Hexagonal BaMgCu2 from first principles

The starting structure is a calculated one from the Alexandria database (agm002286831).

r2SCAN: meta-GGA DFT (our DFT code), gave the structure
HSE06: hybrid DFT (our DFT code), at the r2SCAN geometry
PBEsol: plane-wave DFT (our DFT code), relaxed for itself
PET-MAD-S 1.6: machine-learned potential, relaxed for itself

Computing times, on virtual CPUs of a shared AMD EPYC server
Method | k-points | One run
r2SCAN (our DFT code) | 10×10×4 | 74 s on 1 CPU
r2SCAN (VASP) | 10×10×4 | not given
PBEsol (our DFT code) | 10×10×4 | 50 s on 1 CPU
r2SCAN+rVV10+SOC (our DFT code) | 10×10×4 | 1.7 min on 2 CPUs
HSE06 (our DFT code) | 10×10×4 | 54 s on 12 CPUs
HSE12 (our DFT code) | 10×10×4 | 69 s on 12 CPUs
PET-MAD-S 1.6 | n/a | under 1 s on 1 CPU
One run is the wall time to compute the 8-atom cell from scratch, at fixed geometry with those k-points, plus any analysis of its bands, orbitals and charges, which differs between methods.

HSE06 tends to make a metal's bands too wide and its moments too large, so a GGA is often nearer to measurement. The density of states is a broadened average over interpolated bands, and can be 20% or more from the value at the Fermi level itself.

{"space_group": "P63/mmc (No. 194)", "abc_angstrom": [4.537, 4.537, 11.176], "angles": [90, 90, 120], "sites": [["Mg", "2a", 0, 0, 0], ["Cu", "4f", 0.6667, 0.3333, 0.0299], ["Ba", "2c", 0.3333, 0.6667, 0.25]]}

Property | r2SCAN | HSE06 | PBEsol | PET-MAD-S 1.6
Formation energy (eV/atom) | −0.033 | n/a | −0.024 | −0.044
Volume per atom (Å³) | 24.90 | n/a | 23.89 | 25.04
Bulk modulus (GPa) | n/a | n/a | 40 | 40
Density of states at E_F (states/eV per atom) | 0.56 | 0.50 | 0.58 | n/a
Highest phonon at Γ (cm⁻¹) | n/a | n/a | 289 | 285

It has no band gap in r2SCAN. It has none in HSE06 or HSE12 either.

At 0 K, PBEsol finds no imaginary vibration at the zone centre.